Relaxed structures: MoRu2Co

In MoRu2Co, a fraction x of the Ru atoms was replaced by Rh. Every composition used one cell of 16 atoms with 8 of these sites, and the atoms and the lattice relaxed.

MoRu2Co (Pmm2), relaxed in PBEsol:
{"group": "Pmm2", "cell": {"a": 3.734, "b": 3.738, "c": 7.429}, "sites": [["Co", "1b", 0, 0.5, 0.7558], ["Co", "1d", 0.5, 0.5, 0.9958], ["Mo", "1a", 0, 0, 0.506], ["Mo", "1a", 0, 0, 0.9943], ["Ru", "1b", 0, 0.5, 0.242], ["Ru", "1c", 0.5, 0, 0.2425], ["Ru", "1c", 0.5, 0, 0.7563], ["Ru", "1d", 0.5, 0.5, 0.5072]]}

Mo4Ru5Rh3Co4 (Fmm2), relaxed in HSE06:
{"group": "Fmm2", "cell": {"a": 7.382, "b": 7.527, "c": 14.88}, "sites": [["Co", "8b", 0.25, 0.25, 0.3712], ["Co", "8c", 0, 0.2483, 0.7519], ["Mo", "8d", 0.2438, 0, 0.9974], ["Mo", "8d", 0.2468, 0, 0.7516], ["Rh", "4a", 0, 0, 0.3717], ["Rh", "8b", 0.25, 0.25, 0.1298], ["Ru", "4a", 0, 0, 0.1275], ["Ru", "4a", 0, 0, 0.6304], ["Ru", "4a", 0, 0, 0.8713], ["Ru", "8c", 0, 0.248, 0.9977]]}

MoRuRhCo (Pmm2), relaxed in PBEsol:
{"group": "Pmm2", "cell": {"a": 3.715, "b": 3.736, "c": 7.477}, "sites": [["Co", "1b", 0, 0.5, 0.7555], ["Co", "1d", 0.5, 0.5, 0.9978], ["Mo", "1a", 0, 0, 0.5041], ["Mo", "1a", 0, 0, 0.9965], ["Rh", "1b", 0, 0.5, 0.2428], ["Rh", "1c", 0.5, 0, 0.7569], ["Ru", "1c", 0.5, 0, 0.2421], ["Ru", "1d", 0.5, 0.5, 0.5044]]}

MoRuRhCo (Pmm2), relaxed in HSE06:
{"group": "Pmm2", "cell": {"a": 3.693, "b": 3.754, "c": 7.459}, "sites": [["Co", "1b", 0, 0.5, 0.9959], ["Co", "1d", 0.5, 0.5, 0.7572], ["Mo", "1c", 0.5, 0, 0.5028], ["Mo", "1c", 0.5, 0, 0.9997], ["Rh", "1a", 0, 0, 0.7573], ["Rh", "1d", 0.5, 0.5, 0.2415], ["Ru", "1a", 0, 0, 0.2414], ["Ru", "1b", 0, 0.5, 0.5043]]}

Mo4RuRh7Co4 (Fmm2), relaxed in HSE06:
{"group": "Fmm2", "cell": {"a": 7.439, "b": 7.514, "c": 14.817}, "sites": [["Co", "8b", 0.25, 0.25, 0.3712], ["Co", "8c", 0, 0.248, 0.7519], ["Mo", "8d", 0.2454, 0, 0.7517], ["Mo", "8d", 0.2467, 0, 0.4982], ["Rh", "4a", 0, 0, 0.1288], ["Rh", "4a", 0, 0, 0.3716], ["Rh", "4a", 0, 0, 0.8717], ["Rh", "8b", 0.25, 0.25, 0.1288], ["Rh", "8c", 0, 0.2498, 0.4981], ["Ru", "4a", 0, 0, 0.6283]]}

MoRh2Co (Pmm2), spin-polarized, relaxed in PBEsol:
{"group": "Pmm2", "cell": {"a": 3.728, "b": 3.747, "c": 7.45}, "sites": [["Co", "1c", 0.5, 0, 0.2453], ["Co", "1d", 0.5, 0.5, 0.0033], ["Mo", "1a", 0, 0, 0.0062], ["Mo", "1a", 0, 0, 0.4933], ["Rh", "1b", 0, 0.5, 0.2432], ["Rh", "1b", 0, 0.5, 0.7565], ["Rh", "1c", 0.5, 0, 0.7562], ["Rh", "1d", 0.5, 0.5, 0.4961]]}

MoRh2Co (Pmm2), spin-polarized, relaxed in HSE06 (doubtful):
{"group": "Pmm2", "cell": {"a": 3.727, "b": 3.847, "c": 7.526}, "sites": [["Co", "1b", 0, 0.5, 0.7519], ["Co", "1d", 0.5, 0.5, 0.0037], ["Mo", "1a", 0, 0, 0.4993], ["Mo", "1a", 0, 0, 0.9972], ["Rh", "1b", 0, 0.5, 0.2408], ["Rh", "1c", 0.5, 0, 0.2504], ["Rh", "1c", 0.5, 0, 0.7549], ["Rh", "1d", 0.5, 0.5, 0.5019]]}
